Relaxed structures: Mo4S5Se3

One point defect at a time was put into Mo4S5Se3: S vacancy (site 4 of 5); Se vacancy (site 2 of 3); Se vacancy (site 3 of 3). The perfect cell has 36 atoms. Its lattice was held, and the atoms relaxed.

Mo4S5Se3 (P3m1), relaxed in PBE+D3(BJ) (VASP):
{"group": "P3m1", "cell": {"a": 3.195, "c": 24.644}, "sites": [["Mo", "1a", 0, 0, 0.3686], ["Mo", "1a", 0, 0, 0.8828], ["Mo", "1c", "2/3", "1/3", 0.1256], ["Mo", "1c", "2/3", "1/3", 0.6205], ["S", "1a", 0, 0, 0.0628], ["S", "1a", 0, 0, 0.1885], ["S", "1a", 0, 0, 0.5582], ["S", "1c", "2/3", "1/3", 0.3062], ["S", "1c", "2/3", "1/3", 0.9452], ["Se", "1a", 0, 0, 0.6902], ["Se", "1c", "2/3", "1/3", 0.4383], ["Se", "1c", "2/3", "1/3", 0.8131]]}

A neutral S vacancy (site 4 of 5) in Mo4S5Se3 (P3m1), 36-atom cell, relaxed in PBE+D3(BJ) (VASP):
{"group": "P31m", "cell": {"a": 5.534, "c": 24.644}, "sites": [["Mo", "1a", 0, 0, 0.3793], ["Mo", "1a", 0, 0, 0.874], ["Mo", "2b", "1/3", "2/3", 0.3794], ["Mo", "2b", "1/3", "2/3", 0.8739], ["Mo", "3c", 0, 0.6643, 0.6321], ["Mo", "3c", 0, 0.6667, 0.117], ["S", "1a", 0, 0, 0.0546], ["S", "2b", "1/3", "2/3", 0.0546], ["S", "2b", "1/3", "2/3", 0.6944], ["S", "3c", 0, 0.6667, 0.9368], ["S", "3c", 0, 0.667, 0.4417], ["S", "3c", 0, 0.667, 0.811], ["Se", "1a", 0, 0, 0.1866], ["Se", "1a", 0, 0, 0.5648], ["Se", "2b", "1/3", "2/3", 0.1866], ["Se", "2b", "1/3", "2/3", 0.5622], ["Se", "3c", 0, 0.6665, 0.3096]]}

A neutral Se vacancy (site 2 of 3) in Mo4S5Se3 (P3m1), 36-atom cell, relaxed in PBE+D3(BJ) (VASP):
{"group": "P31m", "cell": {"a": 5.534, "c": 24.644}, "sites": [["Mo", "1a", 0, 0, 0.3793], ["Mo", "1a", 0, 0, 0.8742], ["Mo", "2b", "1/3", "2/3", 0.379], ["Mo", "2b", "1/3", "2/3", 0.8742], ["Mo", "3c", 0, 0.6667, 0.6314], ["Mo", "3c", 0, 0.6718, 0.1177], ["S", "1a", 0, 0, 0.0561], ["S", "1a", 0, 0, 0.6937], ["S", "2b", "1/3", "2/3", 0.0557], ["S", "2b", "1/3", "2/3", 0.6937], ["S", "3c", 0, 0.6664, 0.4414], ["S", "3c", 0, 0.6666, 0.8113], ["S", "3c", 0, 0.6668, 0.9371], ["Se", "1a", 0, 0, 0.5616], ["Se", "2b", "1/3", "2/3", 0.1876], ["Se", "2b", "1/3", "2/3", 0.5616], ["Se", "3c", 0, 0.6675, 0.3093]]}

A neutral Se vacancy (site 3 of 3) in Mo4S5Se3 (P3m1), 36-atom cell, relaxed in PBE+D3(BJ) (VASP):
{"group": "P31m", "cell": {"a": 5.534, "c": 24.644}, "sites": [["Mo", "1a", 0, 0, 0.3798], ["Mo", "1a", 0, 0, 0.8745], ["Mo", "2b", "1/3", "2/3", 0.3798], ["Mo", "2b", "1/3", "2/3", 0.8745], ["Mo", "3c", 0, 0.6667, 0.1175], ["Mo", "3c", 0, 0.6718, 0.6308], ["S", "1a", 0, 0, 0.0551], ["S", "1a", 0, 0, 0.6925], ["S", "2b", "1/3", "2/3", 0.0551], ["S", "2b", "1/3", "2/3", 0.6929], ["S", "3c", 0, 0.6666, 0.9374], ["S", "3c", 0, 0.6668, 0.8116], ["S", "3c", 0, 0.6671, 0.4422], ["Se", "1a", 0, 0, 0.1871], ["Se", "2b", "1/3", "2/3", 0.1871], ["Se", "2b", "1/3", "2/3", 0.561], ["Se", "3c", 0, 0.6666, 0.3101]]}
